Crystal record: Ga8N7Sb (I-42m)

Ga8N7Sb was modelled from In8As7Sb (I-42m; itself made from InAs by substitution) by replacing In by Ga, then replacing As by N.

VASP relaxed the cell in r2SCAN, with PBE PAW potentials (N, Ga_d, Sb), a 520 eV cutoff, Gaussian smearing of 0.1 eV. A copy was also relaxed with the machine-learned potential PET-OMat-S.

Computing times, on virtual CPUs of a shared Intel Xeon server
Method | k-points | One run
r2SCAN (VASP) | 7×7×7 | 3.1 min on 8 CPUs
HSE06 (VASP) | 6×6×6 | 77 min on 16 CPUs
PET-OMat-S | n/a | under 1 s on 1 CPU
One run is the wall time to compute the 16-atom cell from scratch, at fixed geometry with those k-points, plus any analysis of its bands, orbitals and charges, which differs between methods. HSE06 (VASP) takes its exact exchange from every second k-point along each axis.

The density of states is a broadened average over interpolated bands, and can be 20% or more from the value at the Fermi level itself.

The crystal is tetragonal (I-42m). Its primitive cell in extended XYZ format, in Å:
16
Lattice="0 -4.7402 0 -4.7402 0 0 2.3701 -2.3701 -9.3227" pbc="T T T"
N -2.37 -4.74 -2.543
N 0 -2.37 -2.543
N 0 -4.74 -4.595
N 0 -2.37 -6.78
N -2.37 -2.37 -4.727
N -2.37 -4.74 -6.78
N 0 0 0
Ga -3.511 -3.511 -3.606
Ga -1.229 -1.229 -3.606
Ga -1.141 -3.599 -5.717
Ga -1.359 -6.099 -7.891
Ga -3.729 -1.011 -1.432
Ga 1.141 -5.881 -5.717
Ga 1.359 -3.381 -7.891
Ga -1.011 -3.729 -1.432
Sb -2.37 -2.37 0

Property | Method and value
Formation energy (eV/atom) | r2SCAN gives −0.326, PET-OMat-S gives −0.204
Volume per atom (Å³) | r2SCAN gives 13.09, PET-OMat-S gives 13.50
Bulk modulus (GPa) | PET-OMat-S gives 132
Density of states within 0.4 eV of E_F (states/eV per atom) | r2SCAN gives 0.09

It has no band gap in r2SCAN, and the states at the Fermi level are mainly N p and Sb p. The tight-binding model GFN1-xTB disagrees on the volume per atom, giving 14.48 Å³.

At 0 K, PET-OMat-S finds no imaginary vibration in a supercell of 64 atoms.